Relaxed structures: In5GaP4Sb2

In In5GaP4Sb2, every Sb atom was replaced by As or Bi. Each began in the structure of In5GaP4Sb2, and the atoms and the lattice relaxed within its symmetry.

In5GaP4Sb2 (P3m1), relaxed in PBEsol:
{"group": "P3m1", "cell": {"a": 4.248, "c": 21.01}, "sites": [["Ga", "1a", 0, 0, 0.0059], ["In", "1a", 0, 0, 0.506], ["In", "1b", "1/3", "2/3", 0.1562], ["In", "1b", "1/3", "2/3", 0.6647], ["In", "1c", "2/3", "1/3", 0.3159], ["In", "1c", "2/3", "1/3", 0.8551], ["P", "1a", 0, 0, 0.1184], ["P", "1a", 0, 0, 0.6265], ["P", "1b", "1/3", "2/3", 0.2778], ["P", "1c", "2/3", "1/3", 0.9757], ["Sb", "1b", "1/3", "2/3", 0.7983], ["Sb", "1c", "2/3", "1/3", 0.4495]]}

In5GaP4Sb2 (P3m1), relaxed in r2SCAN+rVV10:
{"group": "P3m1", "cell": {"a": 4.252, "c": 21.021}, "sites": [["Ga", "1a", 0, 0, 0.0061], ["In", "1a", 0, 0, 0.5058], ["In", "1b", "1/3", "2/3", 0.1563], ["In", "1b", "1/3", "2/3", 0.6648], ["In", "1c", "2/3", "1/3", 0.3162], ["In", "1c", "2/3", "1/3", 0.8547], ["P", "1a", 0, 0, 0.1184], ["P", "1a", 0, 0, 0.6264], ["P", "1b", "1/3", "2/3", 0.2779], ["P", "1c", "2/3", "1/3", 0.9755], ["Sb", "1b", "1/3", "2/3", 0.7982], ["Sb", "1c", "2/3", "1/3", 0.4497]]}

In5GaP4As2 (P3m1), relaxed in PBEsol:
{"group": "P3m1", "cell": {"a": 4.153, "c": 20.413}, "sites": [["As", "1b", "1/3", "2/3", 0.7966], ["As", "1c", "2/3", "1/3", 0.4542], ["Ga", "1a", 0, 0, 0.0022], ["In", "1a", 0, 0, 0.5019], ["In", "1b", "1/3", "2/3", 0.1593], ["In", "1b", "1/3", "2/3", 0.6681], ["In", "1c", "2/3", "1/3", 0.3257], ["In", "1c", "2/3", "1/3", 0.8444], ["P", "1a", 0, 0, 0.1178], ["P", "1a", 0, 0, 0.6263], ["P", "1b", "1/3", "2/3", 0.284], ["P", "1c", "2/3", "1/3", 0.9692]]}

In5GaP4As2 (P3m1), relaxed in r2SCAN+rVV10:
{"group": "P3m1", "cell": {"a": 4.154, "c": 20.423}, "sites": [["As", "1b", "1/3", "2/3", 0.7966], ["As", "1c", "2/3", "1/3", 0.4543], ["Ga", "1a", 0, 0, 0.0024], ["In", "1a", 0, 0, 0.5018], ["In", "1b", "1/3", "2/3", 0.1594], ["In", "1b", "1/3", "2/3", 0.6682], ["In", "1c", "2/3", "1/3", 0.326], ["In", "1c", "2/3", "1/3", 0.8441], ["P", "1a", 0, 0, 0.1177], ["P", "1a", 0, 0, 0.6263], ["P", "1b", "1/3", "2/3", 0.2841], ["P", "1c", "2/3", "1/3", 0.9691]]}

In5GaP4Bi2 (P3m1), relaxed in PBEsol:
{"group": "P3m1", "cell": {"a": 4.266, "c": 21.484}, "sites": [["Bi", "1b", "1/3", "2/3", 0.7986], ["Bi", "1c", "2/3", "1/3", 0.4458], ["Ga", "1a", 0, 0, 0.0077], ["In", "1a", 0, 0, 0.5087], ["In", "1b", "1/3", "2/3", 0.1545], ["In", "1b", "1/3", "2/3", 0.6633], ["In", "1c", "2/3", "1/3", 0.3098], ["In", "1c", "2/3", "1/3", 0.8626], ["P", "1a", 0, 0, 0.1184], ["P", "1a", 0, 0, 0.6266], ["P", "1b", "1/3", "2/3", 0.2742], ["P", "1c", "2/3", "1/3", 0.9799]]}

In5GaP4As2 (P3m1), held on the lattice of In5GaP4Sb2, relaxed in r2SCAN:
{"group": "P3m1", "cell": {"a": 4.272, "c": 21.101}, "sites": [["As", "1b", "1/3", "2/3", 0.7966], ["As", "1c", "2/3", "1/3", 0.4547], ["Ga", "1a", 0, 0, 0.0033], ["In", "1a", 0, 0, 0.5016], ["In", "1b", "1/3", "2/3", 0.1596], ["In", "1b", "1/3", "2/3", 0.6681], ["In", "1c", "2/3", "1/3", 0.3261], ["In", "1c", "2/3", "1/3", 0.8437], ["P", "1a", 0, 0, 0.1179], ["P", "1a", 0, 0, 0.626], ["P", "1b", "1/3", "2/3", 0.2841], ["P", "1c", "2/3", "1/3", 0.9684]]}

In5GaP4As2 (P3m1), held on the lattice of In5GaP4Sb2, relaxed in PBEsol:
{"group": "P3m1", "cell": {"a": 4.249, "c": 21.006}, "sites": [["As", "1b", "1/3", "2/3", 0.7966], ["As", "1c", "2/3", "1/3", 0.4545], ["Ga", "1a", 0, 0, 0.003], ["In", "1a", 0, 0, 0.5018], ["In", "1b", "1/3", "2/3", 0.1596], ["In", "1b", "1/3", "2/3", 0.668], ["In", "1c", "2/3", "1/3", 0.3259], ["In", "1c", "2/3", "1/3", 0.844], ["P", "1a", 0, 0, 0.118], ["P", "1a", 0, 0, 0.626], ["P", "1b", "1/3", "2/3", 0.284], ["P", "1c", "2/3", "1/3", 0.9685]]}
